La2Al2TeSe2S (Pm)

This crystal was built from LaGaSe2 (Pmc21) by replacing 25% of the Se by Te in an ordered pattern, then replacing Ga by Al, then replacing 33.3% of the Se by S in an ordered pattern.

Method
Structure relaxed by r2SCAN in our DFT code. Relaxed separately: the hybrid HSE06 (VASP) and PBEsol (our DFT code).

Computing times, on virtual CPUs of a shared AMD EPYC server
Method | k-points | One run
r2SCAN (our DFT code) | 10×7×5 | 2.5 min on 2 CPUs
r2SCAN (VASP) | 10×7×5 | not given
PBEsol (our DFT code) | 10×7×5 | 1.9 min on 1 CPU
mBJ (VASP) | 10×7×5 | not given
DD-RSH-CAM (VASP) | 5×4×3 | not given
HSE06 (VASP) | 4×3×2 | not given
One run is the wall time to compute the 8-atom cell from scratch, at fixed geometry with those k-points, plus any analysis of its bands, orbitals and charges, which differs between methods. One run of DD-RSH-CAM (VASP) leaves out the run for its permittivity. Semilocal runs correct the energies, forces and stresses of HSE06 (VASP) for a coarse k-mesh, and a single run's time leaves them out.

Spin-orbit coupling is left out of the properties listed below, though the crystal holds Te. The formation energy's elemental references include the S8 molecule. The HSE06 k-mesh is coarse, which can put its gap about 0.05 eV off.

Structure
{"space_group": "Pm (No. 6)", "abc_angstrom": [6.014, 4.164, 8.148], "angles": [90, 90.79, 90], "sites": [["Al", "1b", 0.4794, 0.5, 0.845], ["Al", "1b", 0.5373, 0.5, 0.3009], ["Te", "1a", 0.3726, 0, 0.6395], ["S", "1a", 0.6153, 0, 0.151], ["Se", "1b", 0.1252, 0.5, 0.284], ["Se", "1b", 0.8763, 0.5, 0.7892], ["La", "1a", 0.1284, 0, 0.0084], ["La", "1a", 0.8654, 0, 0.4939]]}

Stability
At 0 K, r2SCAN finds no imaginary vibration at the zone centre. Its r2SCAN energy of mixing from La2Al2TeSe3 and La2Al2TeS3 in the Pm structure is +15 meV/atom.

Properties
Property | Method and value
Band gap (eV) | r2SCAN gives 0.45, HSE06 gives 0.60, PBEsol gives 0.00
Formation energy (eV/atom) | r2SCAN gives −1.498, HSE06 gives −1.486, PBEsol gives −1.326
Volume per atom (Å³) | r2SCAN gives 25.51, HSE06 gives 25.04, PBEsol gives 24.26
Bulk modulus (GPa) | PBEsol gives 63

In r2SCAN the gap is indirect. LDA in the program GPAW has no result, as it didn't converge within the allowed steps.